Crystal record: Tl4GaAlSb6 (Pm)

Tl4GaAlSb6 was derived from In4GaAlSb6 (Pm; itself made from InSb by substitution) by replacing In by Tl.

We optimised the atoms and lattice with plane-wave r2SCAN in VASP, keeping the symmetry. For comparison we relaxed it with PBE (VASP) and the machine-learned potential PET-OMat-S.

Computing times, on virtual CPUs of a shared server
Method | k-points | One run
r2SCAN (VASP) | 4×7×3 | 3.1 min on 4 CPUs
PBE (VASP) | 4×7×3 | 2.8 min on 2 CPUs
PET-OMat-S | n/a | under 1 s on 1 CPU
One run is the wall time to compute the 12-atom cell from scratch, at fixed geometry with those k-points, plus any analysis of its bands, orbitals and charges, which differs between methods.

The density of states is a broadened average over interpolated bands, and can be 20% or more from the value at the Fermi level itself. The orbitals' densities at the program's own Fermi level add up to more than the r2SCAN density of states. Two such values in three are over 10% too low, and some by half.

The crystal is monoclinic, Pm (No. 6), with a = 7.988 Å, b = 4.595 Å, c = 11.267 Å, β = 90.4°. Its sites are Al 1a (0.337, 0, 0.3334); Ga 1a (0.663, 0, 0.6674); Tl 1a (0.001, 0, 0.9987), 1b (0.499, 1/2, 0.9979), 1b (0.832, 1/2, 0.3422), 1b (0.169, 1/2, 0.6601); Sb 1b (0.513, 1/2, 0.7430), 1a (0.984, 0, 0.7419), 1b (0.184, 1/2, 0.4044), 1a (0.335, 0, 0.0941), 1a (0.651, 0, 0.4289), 1b (0.832, 1/2, 0.0879).

At 0 K, PET-OMat-S finds no imaginary vibration in a supercell of 48 atoms.

Method | Formation energy (eV/atom) | Volume per atom (Å³) | Bulk modulus (GPa) | Density of states within 0.4 eV of E_F (states/eV per atom)
r2SCAN | −0.004 | 34.46 | n/a | 0.08
PBE | 0.056 | 35.85 | n/a | 0.13
PET-OMat-S | 0.058 | 35.87 | 35 | n/a

It has no band gap in r2SCAN.